Relaxed structures from a DFT study of Sr on Hf's site in HfO2 (Pca21)

They can include metastable forms and reference structures, such as a clean host or a free molecule. Learned potentials proposed many of the starting structures, and made any amorphous part.

A periodic cell (Hf63O128Sr, charge +2), relaxed in r2SCAN:
192
Lattice="0 10.0601 10.1175 0 10.0601 -10.1175 -10.4923 10.0601 0" pbc="T T T"
O -6.493 15.303 -8.858
O -1.368 10.143 -8.768
O -3.956 15.026 -8.732
O -1.772 12.796 -8.339
O -7.162 17.965 -8.317
Hf -0.297 8.825 -7.592
Hf -2.799 11.152 -7.572
Hf -5.465 13.969 -7.558
Hf -8.063 16.267 -7.61
O -9.251 19.94 -6.6
O -1.422 10.247 -6.283
O -4.044 14.913 -6.285
O -6.664 15.295 -6.339
O -0.737 7.897 -5.798
O -3.338 12.252 -5.826
O -5.955 12.908 -5.824
O -8.587 17.282 -5.807
O -3.327 17.285 -5.764
O -5.943 17.951 -5.789
O -0.697 12.94 -5.724
O -8.504 22.256 -5.636
Hf -5.072 11.25 -5.054
Hf -7.673 13.925 -5.088
Hf -10.311 16.297 -5.104
Hf -7.677 18.944 -5.094
Hf -10.324 21.282 -5.102
Hf -2.476 8.886 -5.029
Hf -2.46 13.918 -5.034
Hf -5.065 16.282 -5.038
O -9.062 14.929 -3.853
O -9.097 19.916 -3.899
O -1.224 5.265 -3.825
O -3.836 9.884 -3.798
O -1.202 10.246 -3.795
O -6.444 10.266 -3.803
O -3.825 14.912 -3.774
O -6.453 15.282 -3.81
O -1.2 15.27 -3.782
O -3.846 19.911 -3.823
O -6.464 20.319 -3.796
O -9.07 24.96 -3.781
O -4.528 12.245 -3.266
O -7.131 12.926 -3.309
O -9.793 17.26 -3.277
O -1.903 17.923 -3.286
O -7.174 17.955 -3.279
O -9.802 22.265 -3.251
O -1.931 7.885 -3.248
O -1.929 12.92 -3.234
O -4.542 17.259 -3.236
O -7.149 22.994 -3.219
Hf -0.086 3.953 -2.739
Hf -5.397 8.933 -2.561
Hf -8.056 21.293 -2.572
Hf -2.863 6.239 -2.535
Hf -0.177 8.877 -2.539
Hf -2.78 11.238 -2.512
Hf -7.99 11.332 -2.475
Hf -5.39 13.938 -2.533
Hf -0.166 13.9 -2.531
Hf -8.039 16.29 -2.526
Hf -2.786 16.255 -2.511
Hf -5.434 18.942 -2.543
O -1.541 20.177 -1.368
O -4.027 9.87 -1.267
O -1.408 10.222 -1.267
O -6.621 10.25 -1.275
O -9.285 14.932 -1.31
O -4.027 14.899 -1.258
O -6.64 15.307 -1.289
O -1.408 15.26 -1.264
O -9.284 19.922 -1.298
O -4.094 19.916 -1.284
O -6.682 20.316 -1.274
O -9.276 24.938 -1.269
O -1.275 5.229 -1.238
O -1.153 3.792 -0.89
O -5.874 7.869 -0.779
O -8.518 12.367 -0.829
O -3.235 22.188 -0.759
O -3.307 7.18 -0.727
O -0.729 7.826 -0.75
O -3.321 12.224 -0.714
O -5.926 12.936 -0.742
O -0.707 12.9 -0.72
O -8.58 17.273 -0.71
O -3.347 17.257 -0.727
O -0.732 17.907 -0.724
O -5.975 17.957 -0.721
O -8.561 22.282 -0.733
O -5.911 22.978 -0.717
O -8.532 27.264 -0.691
Sr -0.188 1.61 -0.027
Hf -5.073 6.215 0.016
Hf -7.531 8.785 -0.024
Hf -2.451 8.892 0.003
Hf -5.071 11.255 0.007
Hf -2.442 13.914 0.002
Hf -7.673 13.969 -0.029
Hf -5.075 16.283 -0.001
Hf -2.492 18.943 0.002
Hf -7.704 18.959 0
Hf -5.106 21.244 -0.047
Hf -10.31 21.293 -0.008
Hf -7.695 23.966 -0.01
Hf -10.319 26.305 -0.008
Hf -10.285 16.281 0.075
Hf -2.87 3.675 0.354
O -9.291 9.78 0.459
O -1.205 10.256 1.249
O -1.309 5.217 1.292
O -3.838 9.897 1.251
O -6.51 10.267 1.273
O -9.091 14.906 1.265
O -3.838 14.894 1.265
O -6.457 15.332 1.264
O -1.2 15.26 1.257
O -9.084 19.928 1.279
O -3.919 19.95 1.263
O -6.459 20.341 1.267
O -9.08 24.946 1.257
O -4.336 22.523 1.587
O -4.529 7.281 1.786
O -1.906 7.928 1.822
O -4.543 12.241 1.814
O -1.912 12.922 1.819
O -7.12 12.988 1.771
O -9.788 17.265 1.849
O -4.561 17.259 1.824
O -1.957 17.863 1.788
O -7.183 17.972 1.822
O -9.773 22.291 1.806
O -7.128 22.963 1.809
O -9.79 27.335 1.8
O -9.676 12.279 2.084
Hf -5.406 8.927 2.54
Hf -0.163 8.917 2.547
Hf -2.791 11.243 2.52
Hf -5.402 13.95 2.514
Hf -0.167 13.911 2.525
Hf -2.814 16.227 2.539
Hf -5.453 18.934 2.543
Hf -8.046 21.295 2.547
Hf -0.16 3.902 2.598
Hf -2.776 6.272 2.575
Hf -8.027 16.279 2.556
Hf -7.957 11.41 2.651
O -1.415 5.225 3.824
O -4.017 9.884 3.78
O -6.619 10.26 3.82
O -1.395 10.269 3.777
O -9.257 14.911 3.82
O -4.039 14.895 3.812
O -6.641 15.295 3.799
O -1.412 15.272 3.785
O -4.046 19.94 3.786
O -6.671 20.306 3.802
O -9.279 24.978 3.77
O -9.284 19.933 3.865
O -0.705 7.887 4.33
O -3.324 12.232 4.34
O -5.969 12.906 4.298
O -3.338 17.264 4.347
O -8.576 22.303 4.348
O -0.684 12.934 4.362
O -8.564 17.272 4.372
O -5.966 17.963 4.372
Hf -2.436 8.904 5.042
Hf -5.074 11.239 5.054
Hf -2.457 13.907 5.058
Hf -7.671 13.95 5.102
Hf -10.315 16.278 5.093
Hf -5.079 16.27 5.05
Hf -7.709 18.96 5.12
Hf -10.323 21.308 5.088
O -1.209 10.235 6.292
O -6.442 15.283 6.326
O -3.835 14.898 6.351
O -9.079 19.939 6.499
O -1.857 12.894 6.825
O -4.535 12.239 6.857
O -9.781 17.252 6.895
O -4.522 17.268 6.864
O -7.143 17.954 6.902
O -9.785 22.315 6.895
Hf -2.806 11.206 7.514
Hf -0.247 8.843 7.619
Hf -5.411 13.915 7.603
Hf -8.034 16.26 7.603
O -4.014 14.877 8.917
O -6.643 15.267 8.854
O -9.239 19.82 9.054

A periodic cell (Hf63O128Sr, charge -1, atomic moments summing to 0.9 μB), relaxed in r2SCAN:
192
Lattice="0 10.0601 10.1175 0 10.0601 -10.1175 -10.4923 10.0601 0" pbc="T T T"
O -6.461 15.274 -8.856
O -3.872 14.934 -8.813
O -9.041 19.869 -8.765
O -1.372 10.126 -8.748
O -1.885 12.877 -8.35
O -7.142 17.922 -8.302
Hf -0.176 8.891 -7.585
Hf -2.802 11.193 -7.594
Hf -5.424 13.918 -7.581
Hf -8.044 16.265 -7.591
O -1.408 10.27 -6.279
O -4.045 14.906 -6.31
O -6.66 15.274 -6.328
O -9.288 19.917 -6.277
O -0.716 7.891 -5.771
O -3.325 12.233 -5.775
O -5.942 12.907 -5.798
O -8.57 17.263 -5.775
O -3.336 17.272 -5.77
O -5.958 17.948 -5.768
O -0.709 12.953 -5.707
O -8.517 22.244 -5.629
Hf -5.064 11.234 -5.054
Hf -7.676 13.905 -5.069
Hf -10.313 16.283 -5.084
Hf -2.447 8.889 -5.049
Hf -2.462 13.912 -5.029
Hf -5.079 16.272 -5.048
Hf -7.707 18.955 -5.047
Hf -10.316 21.304 -5.044
O -1.215 5.246 -3.808
O -3.827 9.873 -3.795
O -6.443 10.235 -3.803
O -1.203 10.245 -3.774
O -9.061 14.914 -3.829
O -3.835 14.91 -3.785
O -6.455 15.287 -3.797
O -1.205 15.274 -3.778
O -9.084 19.926 -3.77
O -3.838 19.922 -3.803
O -6.459 20.32 -3.788
O -9.076 24.967 -3.778
O -7.123 12.906 -3.304
O -9.791 17.266 -3.264
O -1.908 17.92 -3.284
O -1.924 7.892 -3.238
O -4.527 12.23 -3.247
O -1.93 12.922 -3.217
O -4.547 17.266 -3.24
O -7.174 17.963 -3.238
O -9.805 22.285 -3.202
O -7.168 22.996 -3.206
Hf -0.119 3.899 -2.658
Hf -2.834 6.23 -2.546
Hf -5.421 8.902 -2.522
Hf -0.166 8.885 -2.521
Hf -8.029 11.225 -2.528
Hf -2.786 11.227 -2.515
Hf -5.411 13.915 -2.528
Hf -0.176 13.919 -2.511
Hf -8.041 16.274 -2.527
Hf -2.792 16.265 -2.523
Hf -5.431 18.947 -2.521
Hf -8.053 21.299 -2.524
O -1.547 20.173 -1.357
O -4.02 9.859 -1.264
O -1.409 10.238 -1.257
O -6.606 10.289 -1.266
O -4.029 14.898 -1.263
O -9.293 14.971 -1.32
O -6.652 15.291 -1.273
O -1.419 15.276 -1.257
O -9.295 19.933 -1.258
O -4.1 19.956 -1.269
O -6.688 20.307 -1.262
O -9.29 24.954 -1.256
O -1.432 5.282 -1.223
O -8.456 12.361 -0.877
O -0.772 3.31 -0.792
O -3.332 7.197 -0.723
O -5.958 7.899 -0.732
O -0.712 7.87 -0.717
O -3.306 12.214 -0.706
O -0.703 12.916 -0.705
O -5.881 12.957 -0.7
O -8.583 17.277 -0.716
O -3.343 17.254 -0.728
O -5.96 17.946 -0.708
O -0.696 17.935 -0.704
O -8.57 22.287 -0.7
O -3.28 22.281 -0.712
O -5.938 22.982 -0.711
O -8.554 27.28 -0.667
Hf -5.106 6.233 0.014
Hf -7.725 8.921 -0.001
Hf -2.452 8.892 0.006
Hf -5.068 11.238 0.005
Sr -10.428 11.356 0.02
Hf -7.673 13.926 -0.006
Hf -2.45 13.911 0.007
Hf -10.316 16.251 0.022
Hf -5.072 16.259 0.004
Hf -7.707 18.948 0.003
Hf -2.474 18.927 0.022
Hf -10.322 21.294 0.004
Hf -5.093 21.286 0.005
Hf -7.7 23.977 0.005
Hf -10.322 26.32 0.023
Hf -2.566 3.887 0.065
O -1.254 5.246 1.292
O -3.828 9.873 1.26
O -6.447 10.242 1.261
O -1.208 10.244 1.257
O -9.089 14.895 1.252
O -3.837 14.889 1.265
O -1.204 15.24 1.265
O -6.451 15.296 1.277
O -9.087 19.927 1.257
O -3.904 19.907 1.258
O -6.476 20.317 1.264
O -9.073 24.943 1.268
O -4.535 7.222 1.804
O -1.923 7.9 1.817
O -4.537 12.226 1.828
O -7.147 12.905 1.791
O -1.919 12.905 1.821
O -9.787 17.256 1.819
O -4.549 17.251 1.819
O -7.177 17.95 1.819
O -1.905 17.854 1.801
O -9.791 22.282 1.815
O -4.517 22.314 1.787
O -7.16 22.974 1.811
O -9.796 27.296 1.839
O -9.728 12.283 2.143
Hf -5.431 8.89 2.532
Hf -0.172 8.885 2.524
Hf -2.8 11.226 2.531
Hf -5.43 13.906 2.53
Hf -0.169 13.908 2.536
Hf -2.801 16.239 2.54
Hf -8.045 16.256 2.539
Hf -5.433 18.937 2.526
Hf -8.045 21.289 2.525
Hf -0.195 3.878 2.587
Hf -2.799 6.226 2.555
Hf -8.055 11.23 2.57
O -1.434 5.229 3.825
O -4.037 9.871 3.79
O -6.652 10.238 3.805
O -1.408 10.245 3.781
O -9.281 14.909 3.812
O -4.05 14.886 3.803
O -6.664 15.274 3.798
O -1.418 15.269 3.793
O -9.281 19.928 3.766
O -4.035 19.924 3.79
O -6.661 20.306 3.791
O -9.289 24.964 3.786
O -0.701 7.883 4.328
O -3.325 12.221 4.347
O -5.948 12.917 4.346
O -8.575 17.263 4.346
O -5.951 17.941 4.34
O -8.576 22.296 4.321
O -0.703 12.925 4.351
O -3.329 17.254 4.356
Hf -10.319 21.277 5.039
Hf -2.439 8.884 5.064
Hf -5.08 11.226 5.056
Hf -7.695 13.916 5.09
Hf -2.457 13.904 5.06
Hf -10.321 16.272 5.088
Hf -5.081 16.257 5.053
Hf -7.698 18.947 5.061
O -1.204 10.252 6.3
O -3.834 14.901 6.33
O -6.449 15.282 6.328
O -9.085 19.956 6.266
O -9.791 22.299 6.849
O -4.552 12.238 6.865
O -1.905 12.915 6.853
O -9.784 17.265 6.884
O -4.546 17.264 6.873
O -7.163 17.948 6.871
Hf -0.166 8.9 7.618
Hf -2.811 11.221 7.566
Hf -5.425 13.917 7.597
Hf -8.048 16.276 7.616
O -9.142 19.808 8.761
O -4.058 14.912 8.871
O -6.663 15.277 8.856

A periodic cell (Hf31O64Sr, charge +2), relaxed in HSE06:
96
Lattice="10.4923 0 0 5.2462 -10.0601 0 5.2462 0 -10.1175" pbc="T T T"
Hf 15.88 -3.816 -10.093
Hf 13.252 -1.171 -10.112
Hf 10.734 -3.91 -10.036
Hf 18.105 -6.394 -9.775
O 6.455 -0.294 -9.693
O 19.61 -9.978 -8.761
O 14.483 -9.857 -8.847
O 11.894 -5.274 -8.832
O 9.174 -4.857 -8.825
O 14.505 -4.807 -8.824
O 11.807 -0.179 -8.821
O 17.025 -5.094 -8.736
O 16.667 -7.667 -8.529
O 8.727 -7.33 -8.333
O 13.933 -7.183 -8.325
O 5.974 -2.771 -8.309
O 13.766 -2.243 -8.303
O 8.591 -2.124 -8.283
O 11.173 -2.904 -8.25
O 11.319 -7.874 -8.039
Hf 18.201 -8.962 -7.55
Hf 7.716 -3.813 -7.554
Hf 4.936 -1.228 -7.557
Hf 13.028 -8.759 -7.495
Hf 10.34 -6.183 -7.531
Hf 15.556 -6.14 -7.54
Hf 12.935 -3.89 -7.541
Hf 10.334 -1.166 -7.549
O 6.504 -0.198 -6.581
O 9.076 -9.873 -6.26
O 14.399 -9.867 -6.314
O 6.493 -5.202 -6.293
O 11.734 -5.249 -6.271
O 9.107 -4.83 -6.3
O 14.352 -4.845 -6.297
O 11.729 -0.202 -6.251
O 7.156 -7.878 -5.8
O 15.051 -7.213 -5.791
O 7.159 -2.839 -5.776
O 9.8 -2.185 -5.773
O 9.809 -7.189 -5.739
O 12.418 -2.878 -5.719
O 4.506 -2.154 -5.748
O 12.503 -7.967 -5.644
Hf 10.661 -8.915 -5.107
Hf 8.071 -6.205 -5.063
Hf 5.443 -3.823 -5.063
Hf 8.072 -1.17 -5.102
Hf 15.923 -8.882 -5.014
Hf 13.3 -6.21 -5.006
Hf 10.665 -3.865 -5.033
Hf 13.255 -1.175 -4.96
O 6.634 -0.235 -3.901
O 9.297 -9.881 -3.79
O 14.521 -9.887 -3.823
O 6.688 -5.202 -3.815
O 9.29 -4.851 -3.778
O 14.522 -4.816 -3.799
O 11.907 -5.246 -3.75
O 11.89 -0.197 -3.617
O 11.196 -7.922 -3.262
O 8.599 -7.198 -3.268
O 13.906 -7.228 -3.26
O 5.98 -2.887 -3.258
O 8.596 -2.186 -3.29
O 5.971 -7.893 -3.216
O 11.2 -2.896 -3.197
O 3.324 -2.191 -3.2
Hf 5.187 -6.129 -2.711
Hf 12.933 -8.921 -2.627
Hf 5.101 -1.197 -2.577
Hf 7.765 -8.815 -2.458
Hf 10.352 -6.217 -2.53
Hf 7.733 -3.856 -2.502
Hf 12.879 -3.855 -2.506
Hf 10.242 -1.192 -2.496
O 14.213 -9.99 -1.37
O 9.122 -9.927 -1.264
O 6.494 -5.242 -1.284
O 9.127 -4.849 -1.26
O 6.43 -0.245 -1.291
O 11.727 -5.264 -1.195
O 3.995 -4.904 -1.223
O 1.266 -0.32 -1.044
O 4.124 -6.288 -0.855
O 12.496 -8.019 -0.761
O 7.244 -7.801 -0.796
O 4.587 -2.304 -0.785
O 9.847 -7.224 -0.743
O 1.954 -2.947 -0.69
O 7.179 -2.907 -0.685
O 9.746 -2.184 -0.724
Hf 10.65 -8.945 -0.043
Sr 5.063 -8.468 -0.023
Hf 8.094 -6.196 -0.012
Hf 2.97 -1.311 -0.021

A periodic cell (Hf31O64Sr), relaxed in HSE06:
96
Lattice="10.4923 0 0 5.2462 -10.0601 0 5.2462 0 -10.1175" pbc="T T T"
Hf 15.872 -8.882 -10.115
Hf 13.334 -6.064 -10.09
Hf 15.889 -3.804 -10.088
Hf 13.222 -1.188 -10.085
Hf 8.009 -1.149 -10.116
Sr 10.497 -9.004 -9.975
Hf 18.394 -6.134 -10.033
O 14.512 -9.873 -8.863
O 11.876 -5.228 -8.859
O 9.239 -4.845 -8.858
O 11.809 -0.199 -8.869
O 17.115 -5.212 -8.814
O 14.526 -4.862 -8.839
O 6.71 -0.307 -8.727
O 14.305 -0.01 -8.664
O 8.676 -7.29 -8.453
O 13.827 -7.226 -8.363
O 16.483 -7.854 -8.349
O 5.94 -2.896 -8.256
O 11.195 -2.878 -8.322
O 13.835 -2.309 -8.327
O 8.601 -2.195 -8.31
O 11.258 -7.886 -7.959
Hf 18.177 -8.931 -7.595
Hf 10.316 -6.21 -7.551
Hf 15.547 -6.223 -7.562
Hf 12.92 -3.878 -7.551
Hf 7.709 -3.834 -7.562
Hf 10.303 -1.19 -7.603
Hf 12.937 -8.905 -7.54
Hf 5.065 -1.208 -7.535
O 11.722 -0.211 -6.355
O 14.352 -9.896 -6.328
O 6.451 -5.223 -6.328
O 11.697 -5.245 -6.279
O 9.072 -4.851 -6.312
O 14.318 -4.863 -6.314
O 6.455 -0.209 -6.265
O 9.088 -9.852 -6.247
O 7.159 -7.882 -5.838
O 15.022 -7.2 -5.785
O 7.164 -2.853 -5.774
O 12.396 -2.874 -5.765
O 4.512 -2.178 -5.764
O 9.786 -2.186 -5.78
O 9.778 -7.181 -5.736
O 12.48 -7.958 -5.61
Hf 15.905 -8.904 -5.1
Hf 8.037 -6.228 -5.059
Hf 5.417 -3.843 -5.089
Hf 13.277 -1.186 -5.052
Hf 10.662 -8.885 -5.046
Hf 13.277 -6.214 -5.006
Hf 10.654 -3.853 -5.025
Hf 8.04 -1.157 -5.047
O 11.874 -0.186 -3.856
O 9.256 -9.875 -3.766
O 14.529 -9.842 -3.814
O 6.665 -5.178 -3.839
O 11.904 -5.224 -3.75
O 9.267 -4.842 -3.784
O 14.513 -4.778 -3.803
O 6.638 -0.199 -3.773
O 6.001 -7.869 -3.37
O 8.565 -7.203 -3.252
O 5.952 -2.83 -3.288
O 8.603 -2.155 -3.283
O 11.179 -7.881 -3.21
O 13.897 -7.179 -3.185
O 11.203 -2.877 -3.207
O 3.301 -2.166 -3.23
Hf 5.192 -6.126 -2.674
Hf 7.677 -8.952 -2.606
Hf 12.935 -8.883 -2.556
Hf 7.706 -3.803 -2.552
Hf 10.296 -6.198 -2.528
Hf 12.945 -3.864 -2.487
Hf 5.069 -1.171 -2.52
Hf 10.312 -1.154 -2.51
O 14.165 -10.019 -1.353
O 1.345 -0.288 -1.364
O 3.852 -5.066 -1.254
O 6.496 -5.024 -1.349
O 9.097 -4.766 -1.255
O 6.374 -0.135 -1.258
O 9.047 -9.797 -1.236
O 11.657 -5.221 -1.226
O 6.906 -7.568 -0.901
O 5.532 -7.073 -0.869
O 7.132 -2.804 -0.75
O 4.5 -2.201 -0.758
O 12.516 -7.873 -0.718
O 9.7 -7.194 -0.733
O 9.818 -2.127 -0.682
O 1.955 -2.936 -0.648
Hf 5.398 -3.854 -0.002

A periodic cell (Hf31O64Sr, charge -2), relaxed in HSE06:
96
Lattice="10.4923 0 0 5.2462 -10.0601 0 5.2462 0 -10.1175" pbc="T T T"
Hf 15.897 -8.881 -10.116
Sr 10.586 -8.827 -10.081
Hf 15.91 -3.856 -10.098
Hf 13.262 -1.189 -10.094
O 14.512 -9.871 -8.852
O 11.881 -5.244 -8.865
O 14.524 -4.859 -8.852
O 9.251 -4.837 -8.862
O 11.839 -0.219 -8.864
O 17.133 -5.232 -8.84
O 19.618 -10.005 -8.74
O 6.703 -0.285 -8.743
O 8.613 -7.241 -8.351
O 16.456 -7.907 -8.291
O 13.838 -7.225 -8.325
O 5.937 -2.892 -8.275
O 11.197 -2.884 -8.299
O 13.831 -2.268 -8.311
O 8.592 -2.199 -8.296
O 11.259 -7.869 -7.981
Hf 12.937 -8.907 -7.552
Hf 18.193 -8.924 -7.605
Hf 10.306 -6.205 -7.563
Hf 15.568 -6.217 -7.596
Hf 7.692 -3.86 -7.591
Hf 12.936 -3.891 -7.585
Hf 5.073 -1.178 -7.574
Hf 10.307 -1.188 -7.605
O 9.094 -9.854 -6.276
O 14.349 -9.892 -6.319
O 6.458 -5.229 -6.323
O 11.707 -5.236 -6.306
O 14.334 -4.852 -6.332
O 9.076 -4.84 -6.319
O 6.457 -0.213 -6.266
O 11.72 -0.206 -6.349
O 7.178 -7.895 -5.786
O 15.041 -7.2 -5.789
O 7.167 -2.864 -5.775
O 12.418 -2.874 -5.762
O 4.537 -2.173 -5.766
O 9.794 -2.177 -5.777
O 9.798 -7.171 -5.729
O 12.477 -7.956 -5.638
Hf 15.921 -8.895 -5.072
Hf 5.421 -3.856 -5.066
Hf 10.668 -8.88 -5.048
Hf 8.042 -6.214 -5.046
Hf 13.291 -6.213 -5.044
Hf 10.662 -3.853 -5.048
Hf 8.045 -1.176 -5.043
Hf 13.288 -1.171 -5.05
O 9.288 -9.878 -3.78
O 14.535 -9.86 -3.807
O 6.672 -5.191 -3.81
O 11.899 -5.218 -3.788
O 9.283 -4.835 -3.793
O 14.517 -4.828 -3.816
O 6.661 -0.2 -3.766
O 11.89 -0.171 -3.846
O 5.948 -7.871 -3.28
O 8.597 -7.199 -3.272
O 13.812 -7.188 -3.256
O 5.938 -2.852 -3.253
O 8.579 -2.188 -3.274
O 11.18 -7.902 -3.212
O 11.18 -2.854 -3.244
O 3.315 -2.15 -3.234
Hf 7.693 -8.89 -2.523
Hf 12.942 -8.889 -2.525
Hf 5.069 -6.18 -2.543
Hf 10.322 -6.203 -2.528
Hf 7.694 -3.849 -2.532
Hf 12.93 -3.828 -2.524
Hf 5.078 -1.158 -2.508
Hf 10.324 -1.154 -2.501
O 1.349 -0.323 -1.357
O 14.205 -10.016 -1.346
O 9.111 -9.823 -1.255
O 6.459 -5.174 -1.286
O 11.718 -5.215 -1.27
O 9.087 -4.827 -1.273
O 3.837 -4.683 -1.285
O 6.422 -0.172 -1.253
O 7.29 -7.793 -0.851
O 4.464 -6.957 -0.824
O 12.44 -7.91 -0.698
O 9.861 -7.143 -0.693
O 1.919 -2.889 -0.669
O 7.146 -2.857 -0.732
O 9.794 -2.185 -0.701
O 4.548 -2.124 -0.69
Hf 8.049 -6.201 -0.013
Hf 13.294 -6.17 -0.031
Hf 5.391 -3.853 -0.011
Hf 2.769 -1.144 -0.002

A periodic cell (Hf31O64Sr, charge -1, net moment 1 μB), relaxed in HSE06:
96
Lattice="10.4923 0 0 5.2462 -10.0601 0 5.2462 0 -10.1175" pbc="T T T"
Sr 10.565 -8.782 -10.101
Hf 18.413 -6.183 -10.057
Hf 10.663 -3.872 -10.104
Hf 15.886 -3.844 -10.092
Hf 13.265 -1.18 -10.106
O 14.511 -9.873 -8.865
O 11.887 -5.245 -8.866
O 11.835 -0.222 -8.868
O 19.615 -9.987 -8.759
O 17.105 -5.215 -8.813
O 14.524 -4.859 -8.84
O 9.226 -4.821 -8.843
O 6.681 -0.258 -8.777
O 16.468 -7.889 -8.312
O 8.607 -7.241 -8.343
O 13.841 -7.226 -8.316
O 5.942 -2.873 -8.285
O 11.194 -2.89 -8.298
O 13.831 -2.26 -8.323
O 8.583 -2.177 -8.291
O 11.255 -7.858 -7.994
Hf 12.929 -8.908 -7.562
Hf 18.187 -8.933 -7.603
Hf 10.307 -6.191 -7.56
Hf 15.555 -6.219 -7.572
Hf 12.944 -3.885 -7.579
Hf 7.696 -3.842 -7.578
Hf 5.07 -1.163 -7.593
Hf 10.306 -1.186 -7.607
O 11.726 -0.211 -6.353
O 9.097 -9.851 -6.284
O 14.359 -9.883 -6.33
O 6.46 -5.221 -6.321
O 11.708 -5.237 -6.3
O 14.327 -4.855 -6.318
O 9.081 -4.832 -6.31
O 6.462 -0.211 -6.286
O 7.171 -7.896 -5.786
O 15.049 -7.19 -5.754
O 7.17 -2.859 -5.771
O 12.416 -2.876 -5.761
O 4.535 -2.169 -5.783
O 9.797 -2.175 -5.777
O 9.801 -7.172 -5.733
O 12.48 -7.959 -5.635
Hf 10.667 -8.888 -5.053
Hf 15.921 -8.909 -5.08
Hf 8.054 -6.22 -5.059
Hf 5.421 -3.838 -5.083
Hf 8.05 -1.169 -5.053
Hf 13.29 -1.173 -5.055
Hf 13.284 -6.22 -5.032
Hf 10.66 -3.856 -5.049
O 9.288 -9.889 -3.782
O 14.526 -9.855 -3.818
O 6.669 -5.206 -3.822
O 11.899 -5.224 -3.775
O 9.278 -4.836 -3.789
O 14.523 -4.813 -3.806
O 6.652 -0.211 -3.781
O 11.887 -0.177 -3.846
O 5.943 -7.895 -3.255
O 8.592 -7.206 -3.275
O 5.947 -2.864 -3.263
O 8.589 -2.181 -3.276
O 11.185 -7.902 -3.212
O 13.842 -7.182 -3.22
O 11.197 -2.869 -3.23
O 3.314 -2.171 -3.244
Hf 12.938 -8.899 -2.554
Hf 5.136 -6.157 -2.647
Hf 7.705 -8.907 -2.52
Hf 10.314 -6.207 -2.529
Hf 7.704 -3.844 -2.531
Hf 12.911 -3.834 -2.521
Hf 5.077 -1.18 -2.516
Hf 10.322 -1.146 -2.509
O 14.216 -9.997 -1.358
O 1.344 -0.324 -1.354
O 9.114 -9.852 -1.256
O 6.466 -5.169 -1.312
O 9.086 -4.829 -1.266
O 6.425 -0.18 -1.264
O 11.697 -5.224 -1.25
O 3.848 -4.846 -1.24
O 7.288 -7.793 -0.849
O 12.492 -7.927 -0.692
O 9.868 -7.16 -0.697
O 4.516 -6.75 -0.746
O 1.942 -2.925 -0.672
O 7.151 -2.858 -0.728
O 4.524 -2.195 -0.726
O 9.801 -2.174 -0.71
Hf 10.651 -8.899 -0.001
Hf 8.062 -6.204 -0.007
Hf 2.762 -1.15 -0.004

A periodic cell (Hf31O64Sr, charge +1, net moment 1 μB), relaxed in HSE06:
96
Lattice="10.4923 0 0 5.2462 -10.0601 0 5.2462 0 -10.1175" pbc="T T T"
Hf 15.889 -3.797 -10.083
Hf 13.219 -1.209 -10.102
Sr 10.431 -8.89 -10.026
Hf 13.387 -6.065 -10.005
Hf 18.352 -6.146 -10.017
Hf 10.602 -3.812 -10.044
O 14.49 -9.854 -8.876
O 11.805 -0.205 -8.876
O 11.893 -5.2 -8.82
O 17.111 -5.199 -8.785
O 14.555 -4.856 -8.813
O 9.221 -4.838 -8.842
O 6.657 -0.258 -8.78
O 19.551 -10.055 -8.72
O 8.697 -7.298 -8.479
O 16.502 -7.847 -8.356
O 13.856 -7.212 -8.309
O 5.948 -2.871 -8.27
O 11.186 -2.858 -8.305
O 13.828 -2.3 -8.347
O 8.591 -2.176 -8.32
O 11.277 -7.842 -8.017
Hf 12.916 -8.905 -7.561
Hf 18.177 -8.934 -7.606
Hf 5.058 -1.184 -7.573
Hf 10.291 -1.161 -7.603
Hf 10.316 -6.196 -7.54
Hf 15.575 -6.225 -7.524
Hf 12.928 -3.862 -7.528
Hf 7.703 -3.815 -7.549
O 11.724 -0.203 -6.364
O 9.093 -9.852 -6.28
O 14.355 -9.872 -6.337
O 6.456 -5.207 -6.3
O 11.691 -5.239 -6.263
O 14.312 -4.863 -6.308
O 9.071 -4.842 -6.301
O 6.46 -0.206 -6.295
O 7.149 -7.878 -5.829
O 9.769 -7.188 -5.754
O 12.385 -2.875 -5.756
O 7.157 -2.85 -5.759
O 4.508 -2.179 -5.791
O 9.779 -2.175 -5.787
O 15.039 -7.175 -5.724
O 12.465 -7.956 -5.632
Hf 10.657 -8.89 -5.059
Hf 15.9 -8.909 -5.093
Hf 8.038 -6.225 -5.053
Hf 5.406 -3.827 -5.085
Hf 13.278 -1.19 -5.072
Hf 8.04 -1.149 -5.067
Hf 13.246 -6.21 -5.026
Hf 10.641 -3.845 -5.018
O 11.868 -0.204 -3.872
O 9.256 -9.894 -3.794
O 14.514 -9.858 -3.821
O 6.645 -5.207 -3.802
O 9.257 -4.848 -3.774
O 14.488 -4.778 -3.808
O 6.624 -0.222 -3.791
O 11.89 -5.237 -3.739
O 5.969 -7.91 -3.296
O 8.565 -7.221 -3.263
O 5.945 -2.86 -3.271
O 8.598 -2.179 -3.297
O 11.168 -7.899 -3.214
O 13.88 -7.199 -3.192
O 11.199 -2.885 -3.199
O 3.299 -2.175 -3.241
Hf 5.111 -6.151 -2.735
Hf 7.7 -8.981 -2.638
Hf 12.913 -8.913 -2.568
Hf 7.724 -3.799 -2.573
Hf 10.29 -6.212 -2.515
Hf 12.925 -3.866 -2.487
Hf 5.058 -1.189 -2.53
Hf 10.316 -1.151 -2.511
O 14.163 -10.028 -1.365
O 1.321 -0.262 -1.367
O 9.051 -9.806 -1.255
O 6.457 -5.072 -1.255
O 6.38 -0.165 -1.268
O 3.862 -5.162 -1.244
O 11.649 -5.213 -1.217
O 9.072 -4.79 -1.244
O 7.103 -7.654 -0.874
O 5.892 -6.931 -0.855
O 7.119 -2.872 -0.761
O 4.486 -2.204 -0.759
O 12.531 -7.891 -0.728
O 9.754 -7.183 -0.7
O 1.954 -2.931 -0.655
O 9.793 -2.148 -0.706
Hf 10.635 -8.894 -0.004
Hf 2.735 -1.13 -0.005
